Relaxed structures: Ti2N

In Ti2N, one Ti atom in 20 was replaced by Si or La. All runs used one cell of 30 atoms, in which the atoms and the lattice relaxed.

Ti2N (I41/amd), relaxed in HSE03:
{"group": "I4_1/amd", "origin": 2, "cell": {"a": 4.108, "c": 8.815}, "sites": [["N", "4b", 0, 0.25, 0.375], ["Ti", "8e", 0, 0.25, 0.1445]]}

Si substituting for Ti in Ti2N (I41/amd), 1 in 20, relaxed in r2SCAN:
30
Lattice="-2.0672 6.1587 4.3823 -6.1896 -2.0489 4.3823 2.0672 -6.1587 4.3823" pbc="T T T"
N -2.067 0.009 2.213
Ti 0 0 2.41
Ti -2.058 4.156 4.203
Ti -2.065 -0.036 4.255
N 0.002 -4.122 4.379
N -4.147 -0.005 4.369
Ti 0.038 -2.086 4.481
N 0 0 4.542
Ti -4.128 2.055 4.505
Ti -4.155 -2.055 4.565
Ti -4.126 -4.124 6.43
Ti 0.003 -4.083 6.43
Ti -4.217 0.004 6.413
Ti -4.04 4.106 6.413
N 0 -1.96 6.523
Si 0 0 6.474
N -4.122 -2.058 6.595
N -4.128 2.055 6.553
Ti -2.064 -6.266 6.712
Ti -2.058 -1.942 6.712
Ti -2.058 1.921 6.703
Ti -6.198 2.189 6.703
Ti -4.132 -6.205 8.585
Ti -4.125 -2.013 8.637
Ti -4.128 2.055 8.599
N -2.043 -2.044 8.751
N -6.191 2.074 8.761
Ti -6.227 0.037 8.863
Ti -2.035 0.006 8.947
N -6.19 -0.089 10.906

Si substituting for Ti in Ti2N (I41/amd), 1 in 20, relaxed in PBEsol:
30
Lattice="-2.0544 6.1294 4.344 -6.1538 -2.04 4.344 2.0544 -6.1294 4.344" pbc="T T T"
N -2.053 0.007 2.193
Ti 0 0 2.39
Ti -2.05 -0.034 4.219
Ti -2.047 4.135 4.168
N 0.001 -4.102 4.339
N -4.118 -0.004 4.333
Ti 0.034 -2.076 4.443
Ti -4.137 -2.045 4.519
N 0 0 4.492
Ti -4.104 2.045 4.465
Ti -4.097 -4.102 6.371
Ti -0.002 -4.068 6.371
Ti -4.185 0.004 6.358
Si 0 0 6.433
Ti -4.023 4.085 6.358
N -4.101 -2.047 6.537
N 0 -1.966 6.468
N -4.104 2.045 6.495
Ti -2.045 1.924 6.644
Ti -6.163 2.166 6.644
Ti -2.052 -6.231 6.653
Ti -2.047 -1.938 6.653
Ti -4.107 -6.175 8.512
Ti -4.104 2.045 8.525
Ti -4.104 -2.006 8.563
N -2.035 -2.036 8.677
N -6.155 2.062 8.683
Ti -6.188 0.036 8.787
Ti -2.016 0.005 8.863
N -6.154 -0.074 10.812

Si substituting for Ti in Ti2N (I41/amd), 1 in 20, relaxed in HSE06:
30
Lattice="-2.0545 6.1269 4.3647 -6.1491 -2.0374 4.3647 2.0545 -6.1269 4.3647" pbc="T T T"
N -2.056 0.006 2.204
Ti 0 0 2.404
Ti -2.049 -0.034 4.23
Ti -2.044 4.135 4.176
N 0.001 -4.1 4.361
N -4.119 -0.005 4.353
Ti 0.036 -2.077 4.473
N 0 0 4.523
Ti -4.102 2.045 4.495
Ti -4.125 -2.046 4.554
Ti -4.095 -4.098 6.394
Ti 0 -4.066 6.394
Ti -4.187 0.005 6.378
Ti -4.017 4.085 6.378
N -0.001 -1.953 6.498
Si 0 0 6.451
N -4.102 2.045 6.525
N -4.093 -2.043 6.569
Ti -2.052 -6.23 6.694
Ti -2.043 -1.934 6.694
Ti -2.042 1.915 6.683
Ti -6.161 2.174 6.683
Ti -4.105 -6.172 8.54
Ti -4.1 -2.003 8.594
Ti -4.102 2.045 8.554
N -2.03 -2.032 8.717
N -6.15 2.063 8.725
Ti -6.185 0.04 8.837
Ti -2.025 0.008 8.918
N -6.148 -0.084 10.863

La substituting for Ti in Ti2N (I41/amd), 1 in 20, relaxed in r2SCAN:
30
Lattice="-2.0555 6.3823 4.4804 -6.1896 -2.1351 4.4804 2.0555 -6.3823 4.4804" pbc="T T T"
N -2.063 -0.054 2.219
Ti 0 0 2.315
N 0 0 4.338
Ti -2.026 0.073 4.263
Ti -2.066 4.087 4.352
N -0.007 -4.274 4.46
N -4.095 0.023 4.503
Ti -0.081 -2.151 4.656
Ti -3.999 -2.092 4.661
Ti -4.123 2.124 4.701
Ti -0.015 -4.362 6.493
Ti -4.119 -4.155 6.493
Ti -4.031 0.002 6.545
Ti -4.214 4.246 6.545
N -4.127 -2.081 6.699
N -4.123 2.124 6.73
N -0.017 -2.398 6.755
La 0 0 6.777
Ti -2.061 -6.262 6.923
Ti -2.073 -2.255 6.923
Ti -6.185 1.972 6.888
Ti -2.06 2.275 6.888
Ti -4.164 -2.208 8.743
Ti -4.124 -6.222 8.832
Ti -4.123 2.124 8.758
N -6.183 2.139 8.94
N -2.094 -2.159 8.983
Ti -6.109 0.016 9.136
Ti -2.19 -0.043 9.141
N -6.173 0.263 11.236

La substituting for Ti in Ti2N (I41/amd), 1 in 20, relaxed in PBEsol:
30
Lattice="-2.0448 6.3383 4.436 -6.1567 -2.1202 4.436 2.0448 -6.3383 4.436" pbc="T T T"
N -2.054 -0.057 2.199
Ti 0 0 2.296
Ti -2.017 0.061 4.226
N 0 0 4.309
Ti -2.053 4.063 4.305
N -0.007 -4.244 4.417
N -4.077 0.02 4.453
Ti -3.987 -2.081 4.613
Ti -0.072 -2.136 4.61
Ti -4.101 2.109 4.644
Ti -0.012 -4.336 6.434
Ti -4.099 -4.122 6.434
Ti -4.022 0.005 6.478
Ti -4.18 4.213 6.478
N -4.103 -2.063 6.635
N -0.015 -2.378 6.683
La 0 0 6.725
N -4.101 2.109 6.66
Ti -2.053 -6.23 6.849
Ti -2.059 -2.228 6.849
Ti -6.153 1.975 6.818
Ti -2.048 2.243 6.818
Ti -4.104 -6.183 8.741
Ti -4.14 -2.181 8.662
Ti -4.101 2.109 8.674
N -2.079 -2.14 8.889
N -6.15 2.124 8.853
Ti -6.085 0.016 9.046
Ti -2.17 -0.039 9.049
N -6.142 0.258 11.119

La substituting for Ti in Ti2N (I41/amd), 1 in 20, relaxed in HSE03:
30
Lattice="-2.0465 6.3493 4.4679 -6.1583 -2.1227 4.4679 2.0465 -6.3493 4.4679" pbc="T T T"
N -2.055 -0.054 2.213
Ti 0 0 2.313
Ti -2.016 0.072 4.24
N 0 0 4.318
Ti -2.055 4.07 4.332
N -0.008 -4.254 4.45
N -4.074 0.025 4.492
Ti -3.982 -2.079 4.656
Ti -0.076 -2.146 4.652
Ti -4.102 2.113 4.696
Ti -0.013 -4.342 6.47
Ti -4.099 -4.13 6.47
Ti -4.013 0.002 6.517
Ti -4.192 4.225 6.517
N -0.015 -2.388 6.735
N -4.104 -2.069 6.68
La 0 0 6.741
N -4.102 2.113 6.713
Ti -2.052 -6.228 6.913
Ti -2.06 -2.244 6.913
Ti -6.156 1.965 6.88
Ti -2.049 2.262 6.88
Ti -4.142 -2.195 8.708
Ti -4.102 2.113 8.729
Ti -4.103 -6.193 8.8
N -6.15 2.132 8.917
N -2.085 -2.148 8.96
Ti -6.082 0.024 9.12
Ti -2.176 -0.043 9.124
N -6.144 0.265 11.203

La substituting for Ti in Ti2N (I41/amd), 1 in 20, relaxed in HSE06:
30
Lattice="-2.0454 6.3434 4.4692 -6.1535 -2.1203 4.4692 2.0454 -6.3434 4.4692" pbc="T T T"
N -2.054 -0.054 2.213
Ti 0 0 2.314
Ti -2.015 0.074 4.239
N 0 0 4.318
Ti -2.054 4.066 4.332
N -0.008 -4.251 4.451
N -4.07 0.026 4.495
Ti -3.979 -2.077 4.659
Ti -0.077 -2.145 4.655
Ti -4.099 2.112 4.699
Ti -0.013 -4.338 6.471
Ti -4.095 -4.125 6.471
Ti -4.009 0.001 6.518
Ti -4.19 4.222 6.518
N -0.014 -2.385 6.737
N -4.1 -2.066 6.682
La 0 0 6.737
N -4.099 2.112 6.715
Ti -2.05 -6.22 6.918
Ti -2.058 -2.244 6.918
Ti -6.152 1.963 6.884
Ti -2.047 2.26 6.884
Ti -4.139 -2.194 8.708
Ti -4.099 2.112 8.73
Ti -4.1 -6.186 8.801
N -6.145 2.13 8.92
N -2.083 -2.146 8.964
Ti -6.077 0.025 9.124
Ti -2.175 -0.043 9.128
N -6.14 0.265 11.206
